Monoclinic BaMoAs2O8 from first principles

This crystal was derived from BaMoP2O8 (C2/m) by replacing P by As.

Method
Structure relaxed by PBEsol in the program VASP. Also run on that structure: MS2 (VASP). Relaxed separately: the machine-learned potential SevenNet-l3i5.

Computing times, on virtual CPUs of a shared server
Method | k-points | One run
PBEsol (VASP) | 8×8×5 | 3.4 min on 12 CPUs
MS2 (VASP) | 8×8×5 | 11 min on 16 CPUs
SevenNet-l3i5 | n/a | under 1 s on 1 CPU
One run is the wall time to compute the 12-atom cell from scratch, at fixed geometry with those k-points, plus any analysis of its bands, orbitals and charges, which differs between methods.

The spins were started parallel, and another order may lie lower.

Structure
The crystal is monoclinic (C2/m). Its primitive cell in POSCAR format:
BaMoAs2O8
1.0
2.0583 -4.5818 -0.0066
5.0214 0.1262 -0.0066
-0.4597 0.2893 7.764
O As Mo Ba
8 2 1 1
Direct
0.762 0.256 0.3103
0.6924 0.6924 0.0927
0.238 0.744 0.6897
0.2348 0.2348 0.5306
0.7652 0.7652 0.4694
0.744 0.238 0.6897
0.3076 0.3076 0.9073
0.256 0.762 0.3103
0.3713 0.3713 0.7072
0.6287 0.6287 0.2928
0 0 0.5
0 0 0

Ba has 6 O at 2.72 to 2.78 Å; Mo has 6 O at 1.96 to 2.02 Å; As has 4 O at 1.68 to 1.74 Å.

Stability
At 0 K, SevenNet-l3i5 finds a vibration that is very soft or unstable.

Properties
Property | Method and value
Band gap (eV) | PBEsol gives 0.00, MS2 gives 0.49
Formation energy (eV/atom) | PBEsol gives −1.795
Spin moment per atom (μB) | PBEsol gives 0.16, MS2 gives 0.17
Volume per atom (Å³) | PBEsol gives 15.05, SevenNet-l3i5 gives 16.12
Bulk modulus (GPa) | SevenNet-l3i5 gives 50

It has no band gap in PBEsol.